Relaxed structures: LaAuInGa2

Films of LaAuInGa2 with (100) faces were cut to different thicknesses. Each has the bulk's composition, and bare surfaces. Indices refer to the conventional cell of the ordered crystal (Imm2). On the tetragonal axes of the simpler crystal in which Ga and Au aren't told apart, (100) is of the type {100}. The in-plane lattice was held at the bulk's, and all atoms relaxed.

LaAuInGa2 (Imm2), relaxed in N12 (VASP):
{"group": "Imm2", "cell": {"a": 4.321, "b": 4.404, "c": 11.338}, "sites": [["Au", "2a", 0, 0, 0.6248], ["Ga", "2a", 0, 0, 0.4064], ["Ga", "2b", 0, 0.5, 0.2634], ["In", "2b", 0, 0.5, 0.7621], ["La", "2a", 0, 0, 0.0019]]}

The (100) surface of LaAuInGa2 (Imm2), 4.3 Å film, relaxed in r2SCAN (VASP):
10
Lattice="4.4975 0 0 0 11.2235 0 0 0 15.1699" pbc="T T F"
In 0 8.189 5.958
Au 2.249 9.873 6.45
Ga 0 2.717 6.534
Ga 2.249 1.32 6.709
La 2.249 5.303 6.833
La 0 10.915 8.337
Ga 0 6.931 8.461
Ga 2.249 8.329 8.636
Au 0 4.261 8.72
In 2.249 2.577 9.212

The (100) surface of LaAuInGa2 (Imm2), 4.3 Å film, relaxed in PBEsol (VASP):
10
Lattice="4.4631 0 0 0 11.136 0 0 0 15.1699" pbc="T T F"
In 0 8.105 6.026
Ga 0 2.722 6.509
Au 2.232 9.781 6.465
Ga 2.232 1.293 6.658
La 2.232 5.286 6.864
La 0 10.854 8.306
Ga 0 6.862 8.512
Au 0 4.213 8.705
Ga 2.232 8.29 8.661
In 2.232 2.537 9.143

The (100) surface of LaAuInGa2 (Imm2), 4.3 Å film, relaxed in N12 (VASP):
10
Lattice="4.404 0 0 0 11.3386 0 0 0 15.1699" pbc="T T F"
In 0 8.211 6.004
Au 2.202 10.01 6.342
Ga 0 2.788 6.606
Ga 2.202 1.332 6.668
La 2.202 5.341 6.88
La 0 11.01 8.29
Ga 0 7.001 8.502
Ga 2.202 8.457 8.564
Au 0 4.341 8.828
In 2.202 2.542 9.166

The (100) surface of LaAuInGa2 (Imm2), 6.5 Å film, relaxed in r2SCAN (VASP):
15
Lattice="4.4975 0 0 0 11.2235 0 0 0 17.3399" pbc="T T F"
Ga 0 2.812 6.204
Ga 2.249 1.328 6.27
In 0 8.286 6.369
La 2.249 5.209 6.555
Au 2.249 9.999 6.807
La 0 0.058 8.67
In 2.249 2.554 8.67
Au 0 4.069 8.67
Ga 0 6.583 8.67
Ga 2.249 8.058 8.67
Au 2.249 9.999 10.533
La 2.249 5.209 10.785
In 0 8.286 10.971
Ga 2.249 1.328 11.069
Ga 0 2.812 11.136

The (100) surface of LaAuInGa2 (Imm2), 6.5 Å film, relaxed in PBEsol (VASP):
15
Lattice="4.4631 0 0 0 11.136 0 0 0 17.3399" pbc="T T F"
Ga 0 2.802 6.234
Ga 2.232 1.305 6.278
In 0 8.226 6.395
La 2.232 5.212 6.608
Au 2.232 9.909 6.83
La 0 0.048 8.67
In 2.232 2.521 8.67
Au 0 4.027 8.67
Ga 0 6.529 8.67
Ga 2.232 7.963 8.67
Au 2.232 9.909 10.51
La 2.232 5.212 10.732
In 0 8.226 10.945
Ga 2.232 1.305 11.061
Ga 0 2.802 11.106

The (100) surface of LaAuInGa2 (Imm2), 6.5 Å film, relaxed in N12 (VASP):
15
Lattice="4.404 0 0 0 11.3386 0 0 0 17.3399" pbc="T T F"
Ga 0 2.853 6.244
Ga 2.202 1.32 6.269
In 0 8.333 6.393
La 2.202 5.336 6.619
Au 2.202 10.104 6.779
La 0 0.039 8.67
In 2.202 2.543 8.67
Au 0 4.116 8.67
Ga 0 6.657 8.67
Ga 2.202 8.129 8.67
Au 2.202 10.104 10.561
La 2.202 5.336 10.721
In 0 8.333 10.947
Ga 2.202 1.32 11.071
Ga 0 2.853 11.096

The (100) surface of LaAuInGa2 (Imm2), 8.7 Å film, relaxed in r2SCAN (VASP):
20
Lattice="4.4975 0 0 0 11.2235 0 0 0 19.5098" pbc="T T F"
In 0 8.273 6.12
Ga 2.249 1.446 6.405
Ga 0 2.831 6.392
La 2.249 5.174 6.632
Au 2.249 10.042 6.67
Ga 0 6.57 8.436
Ga 2.249 8.098 8.424
La 0 0.041 8.545
In 2.249 2.606 8.913
Au 0 4.109 8.929
In 0 8.218 10.597
Au 2.249 9.721 10.581
La 2.249 5.652 10.965
Ga 2.249 0.959 11.074
Ga 0 2.487 11.086
Au 0 4.43 12.84
La 0 10.786 12.878
Ga 0 7.058 13.105
Ga 2.249 8.443 13.117
In 2.249 2.661 13.39

The (100) surface of LaAuInGa2 (Imm2), 8.7 Å film, relaxed in PBEsol (VASP):
20
Lattice="4.4631 0 0 0 11.136 0 0 0 19.5098" pbc="T T F"
In 0 8.219 6.173
Ga 2.232 1.417 6.403
Ga 0 2.833 6.427
La 2.232 5.165 6.683
Au 2.232 9.955 6.703
Ga 0 6.519 8.461
Ga 2.232 8.022 8.459
La 0 0.039 8.573
In 2.232 2.57 8.887
Au 0 4.067 8.926
In 0 8.138 10.623
Au 2.232 9.635 10.583
La 2.232 5.607 10.936
Ga 2.232 0.951 11.049
Ga 0 2.454 11.051
Au 0 4.387 12.807
La 0 10.733 12.827
Ga 0 6.985 13.106
Ga 2.232 8.401 13.083
In 2.232 2.651 13.337

The (100) surface of LaAuInGa2 (Imm2), 8.7 Å film, relaxed in N12 (VASP):
20
Lattice="4.404 0 0 0 11.3386 0 0 0 19.5098" pbc="T T F"
In 0 8.3 6.149
Ga 2.202 1.414 6.384
Ga 0 2.879 6.467
Au 2.202 10.14 6.615
La 2.202 5.298 6.685
Ga 0 6.68 8.492
Ga 2.202 8.208 8.451
La 0 11.318 8.578
In 2.202 2.606 8.836
Au 0 4.191 8.931
Au 2.202 9.86 10.579
In 0 8.275 10.674
La 2.202 5.649 10.932
Ga 2.202 1.01 11.017
Ga 0 2.539 11.059
La 0 10.968 12.825
Au 0 4.47 12.895
Ga 2.202 8.548 13.043
Ga 0 7.084 13.126
In 2.202 2.63 13.361
